CsLiPdF6 (P312)

CsLiPdF6 was derived from RbLiPdF6 (P312) by replacing Rb by Cs.

The geometry is from r2SCAN (our DFT code, 500 eV cutoff) under symmetry constraints. Single-point runs followed with the hybrid HSE06 (VASP). Values from PBEsol (our DFT code) follow a separate relaxation.

Computing times, on virtual CPUs of a shared AMD EPYC server
Method | k-points | One run
r2SCAN (our DFT code) | 6×6×4 | 40 s on 1 CPU
PBEsol (our DFT code) | 6×6×4 | 31 s on 1 CPU
r2SCAN+D3(BJ)-ATM (our DFT code) | 6×6×4 | 21 s on 1 CPU
mBEEF (VASP) | 6×6×4 | not given
DD-RSH-CAM (our DFT code) | 3×3×3 | 51 s on 1 CPU
HSE06 (VASP) | 4×4×3 | not given
One run is the wall time to compute the 9-atom cell from scratch, at fixed geometry with those k-points, plus any analysis of its bands, orbitals and charges, which differs between methods. One run of DD-RSH-CAM (our DFT code) leaves out the run for its permittivity. Semilocal runs correct the energies, forces and stresses of HSE06 (VASP) for a coarse k-mesh, and a single run's time leaves them out.

The HSE06 k-mesh is coarse, which can put its gap about 0.05 eV off.

data_CsLiPdF6
_symmetry_space_group_name_H-M 'P312'
_symmetry_Int_Tables_number 149
_cell_length_a 5.225
_cell_length_b 5.225
_cell_length_c 6.644
_cell_angle_alpha 90
_cell_angle_beta 90
_cell_angle_gamma 120
loop_
_atom_site_label
_atom_site_fract_x
_atom_site_fract_y
_atom_site_fract_z
Li1 0.3333 0.6667 0.5
F1 0.6447 0.0193 0.3374
Cs1 0 0 0
Pd1 0.6667 0.3333 0.5

Cs has 6 F at 2.94 Å; Li has 6 F at 2.05 Å; Pd has 6 F at 1.92 Å.

At 0 K, r2SCAN finds no imaginary vibration at the zone centre.

Property | r2SCAN | HSE06 | PBEsol
Band gap (eV) | 2.77 | 4.51 | 2.26
Formation energy (eV/atom) | −2.299 | n/a | −2.116
Volume per atom (Å³) | 17.45 | n/a | 17.47
Mean static permittivity | 5.2 | n/a | 5.5
Bulk modulus (GPa) | n/a | n/a | 25
Harmonic-mean electron mass (m_e) | n/a | 4.475 | 4.390

In r2SCAN the gap is indirect; the valence edge is mainly F p and Pd d; the conduction edge is mainly Pd d and F p. The hybrid DD-RSH-CAM in our DFT code disagrees on the band gap, giving 9.01 eV. The Bethe-Salpeter method HSE06+BSE in the program VASP has no result, as its attraction between an electron and a hole came out nearly as large as the gap, or larger.